Crystal record: HfTaGa (P4/nmm)

HfTaGa was derived from ScTaGa (P4/nmm) by replacing Sc by Hf.

We optimised the atoms and lattice with plane-wave r2SCAN in our DFT code, keeping the symmetry. For comparison we relaxed it with PBEsol (our DFT code).

Computing times, on virtual CPUs of a shared AMD EPYC server
Method | k-points | One run
r2SCAN (our DFT code) | 9×9×5 | 42 s on 1 CPU
PBEsol (our DFT code) | 9×9×5 | 19 s on 1 CPU
r2SCAN+rVV10 (VASP) | 9×9×5 | not given
TM (VASP) | 9×9×5 | not given
HSE06 (our DFT code) | 7×7×4 | 40 s on 4 CPUs
HSE12s (our DFT code) | 7×7×4 | 47 s on 4 CPUs
One run is the wall time to compute the 6-atom cell from scratch, at fixed geometry with those k-points, plus any analysis of its bands, orbitals and charges, which differs between methods.

The plasma energy is the unscreened one, from the bands' slopes on the Fermi surface, which was sampled on a fine grid of its own, and not on the k-mesh. It is not the plasmon's energy, which is shifted by transitions between bands. Among metals that have been measured, Drude fits to optical data mostly come within 10% of such values for simple and noble metals. They are up to about 40% lower for transition metals and their compounds, and lower still for strongly correlated ones. The mean over directions is a root mean square, and can be far from the value in any one direction: here the values in the basal plane and along c differ by a factor of up to 1.7. Spin-orbit coupling can matter with Hf and Ta: in tests on metals with 5d elements, it lowered the plasma energy by 5% typically and 17% at most. The product ρλ of resistivity and mean free path follows from the Fermi surface alone, which was sampled on a fine grid of its own, and not on the k-mesh. It assumes one mean free path λ for all electrons, and gives neither ρ nor λ by itself. The smaller it is, the less resistivity a thin film's or wire's surfaces add. As a guide to real films it is rough: among metals that have been measured, fits to resistivity against thickness match it for some, and are larger for most, at times tenfold. The mean over directions is a harmonic one, and can be far from the value in any one direction: here the values in the basal plane and along c differ by a factor of up to 2.5. Spin-orbit coupling can matter with Hf and Ta: in tests on W and Pt, it raised ρλ by 10 to 25%.

Formation energy (eV/atom): r2SCAN gives −0.400, PBEsol gives −0.366
Volume per atom (Å³): r2SCAN gives 18.53, PBEsol gives 18.15
Drude plasma energy (mean over directions), in eV: r2SCAN gives 4.79, PBEsol gives 4.74
Resistivity times mean free path, ρλ (mean over directions), in 10⁻¹⁶ Ω m²: r2SCAN gives 11.0, PBEsol gives 11.0

It has no band gap in r2SCAN, and the states at the Fermi level are mainly Hf d and Ta d. It has none in HSE06 or HSE12s either.

At 0 K, PBEsol finds it unstable against strain.

{"space_group": "P4/nmm (No. 129, origin choice 1)", "abc_angstrom": [3.864, 3.864, 7.444], "angles": [90, 90, 90], "sites": [["Hf", "2c", 0.5, 0, 0.3535], ["Ga", "2c", 0, 0.5, 0.2695], ["Ta", "2a", 0, 0, 0]]}